Computed properties of SrCu4CTe (R3m)

SrCu4CTe was modelled from SrAg4CTe (R3m; itself made from SrAg4Sb2 by substitution) by replacing Ag by Cu.

How was it computed?
We optimised the atoms and lattice with plane-wave PBE in VASP, keeping the symmetry. For comparison we relaxed it with the machine-learned potential PET-MAD-S 1.6.

Computing times, on virtual CPUs of a shared server
Method | k-points | One run
PBE (VASP) | 11×11×11 | 4.3 min on 2 CPUs
PET-MAD-S 1.6 | n/a | under 1 s on 1 CPU
One run is the wall time to compute the 7-atom cell from scratch, at fixed geometry with those k-points, plus any analysis of its bands, orbitals and charges, which differs between methods.

A machine-learned potential finds that this structure, once disturbed, distorts and gains at least 130 meV per atom. The density of states is a broadened average over interpolated bands, and can be 20% or more from the value at the Fermi level itself. The formation energy's elemental references include diamond-cubic C.

Where are the atoms?
The crystal is trigonal (R3m). Its primitive cell in JSON:
{"lattice_angstrom": [[2.0551, 3.5595, 0.0], [-2.0551, 3.5595, 0.0], [0.0, -2.373, 8.2054]], "species": ["C", "Sr", "Cu", "Cu", "Cu", "Cu", "Te"], "fractional": [[0.753, 0.753, 0.259], [0.0232, 0.0232, 0.0695], [0.15, 0.15, 0.45], [0.8301, 0.8301, 0.4903], [0.4396, 0.4396, 0.3187], [0.5452, 0.5452, 0.6355], [0.259, 0.259, 0.777]]}

What is known of its stability?
At 0 K, PET-MAD-S 1.6 finds it unstable, with imaginary vibration at the zone centre (down to 166i cm⁻¹). In PBE it is unstable against its elements.

What does the calculation predict?
Property | PBE | PET-MAD-S 1.6
Formation energy (eV/atom) | 0.173 | 0.110
Volume per atom (Å³) | 17.15 | 16.55
Density of states at E_F (states/eV per atom) | 0.35 | n/a

It has no band gap in PBE.